Relaxed structures: YPb2TaO6

Films of YPb2TaO6 with (010) faces were cut to different thicknesses. Each has the bulk's composition, and bare surfaces. Indices refer to the conventional cell of the ordered crystal (Amm2). The in-plane lattice was held at the bulk's, and all atoms relaxed.

The (010) surface of YPb2TaO6 (Amm2), 6.2 Å film, relaxed in PBE:
20
Lattice="6.4223 0 0 0 8.138 0 0 0 19.0235" pbc="T T F"
O 5.155 0 6.915
Pb 3.768 1.762 7.239
Pb 3.768 6.376 7.239
O 0.755 4.069 7.492
O 2.491 0 8.325
Y 0.124 0 8.55
O 3.896 4.069 8.614
O 5.595 2.089 8.738
O 5.595 6.049 8.738
Ta 6.013 4.069 8.832
Ta 2.802 4.069 10.191
O 2.384 2.089 10.286
O 2.384 6.049 10.286
O 0.685 4.069 10.409
Y 3.335 0 10.474
O 5.702 0 10.698
O 3.966 4.069 11.531
Pb 0.556 1.762 11.784
Pb 0.556 6.376 11.784
O 1.944 0 12.108

The (010) surface of YPb2TaO6 (Amm2), 9.3 Å film, relaxed in PBE:
30
Lattice="6.4223 0 0 0 8.138 0 0 0 22.1236" pbc="T T F"
O 4.284 0 6.771
O 1.734 4.069 6.926
O 5.961 2.309 7.776
O 5.961 5.829 7.776
Y 6.193 0 7.924
Pb 3.595 1.855 7.931
Pb 3.595 6.282 7.931
Ta 0.339 4.069 8.044
O 4.599 0 9.414
O 1.254 0 9.567
O 4.351 4.069 9.601
O 1.205 4.069 9.693
Y 3.148 0 11.062
Pb 0.379 1.854 11.062
O 2.687 2.17 11.062
Ta 3.21 4.069 11.062
O 2.687 5.968 11.062
Pb 0.379 6.284 11.062
O 1.205 4.069 12.431
O 4.351 4.069 12.523
O 1.254 0 12.557
O 4.599 0 12.709
Ta 0.339 4.069 14.08
Y 6.193 0 14.2
Pb 3.595 1.855 14.192
Pb 3.595 6.282 14.192
O 5.961 2.309 14.347
O 5.961 5.829 14.347
O 1.734 4.069 15.197
O 4.284 0 15.352

The (010) surface of YPb2TaO6 (Amm2), 12.4 Å film, relaxed in PBE:
40
Lattice="6.4223 0 0 0 8.138 0 0 0 25.2238" pbc="T T F"
O 4.527 0 6.864
O 1.777 4.069 6.999
Pb 3.549 1.812 7.763
Pb 3.549 6.326 7.763
O 6.032 2.328 7.928
O 6.032 5.81 7.928
Ta 0.4 4.069 8.149
Y 6.318 0 8.17
O 2.065 0 8.828
O 4.27 4.069 9.646
O 5.008 0 9.837
O 1.283 4.069 9.817
Y 3.076 0 10.914
Ta 3.05 4.069 10.986
O 2.604 2.157 11.291
O 2.604 5.981 11.291
Pb 0.082 2.002 11.438
Pb 0.082 6.136 11.438
O 0.99 0 12.281
O 4.176 4.069 12.548
O 0.965 4.069 12.675
O 4.201 0 12.942
Pb 3.294 2.002 13.786
Pb 3.294 6.136 13.786
O 5.815 2.157 13.933
O 5.815 5.981 13.933
Ta 6.261 4.069 14.238
Y 6.287 0 14.31
O 1.797 0 15.387
O 4.495 4.069 15.407
O 1.058 4.069 15.578
O 5.276 0 16.396
Y 3.107 0 17.053
Ta 3.611 4.069 17.075
O 2.821 2.328 17.296
O 2.821 5.81 17.296
Pb 0.338 1.812 17.46
Pb 0.338 6.326 17.46
O 4.988 4.069 18.225
O 1.316 0 18.36
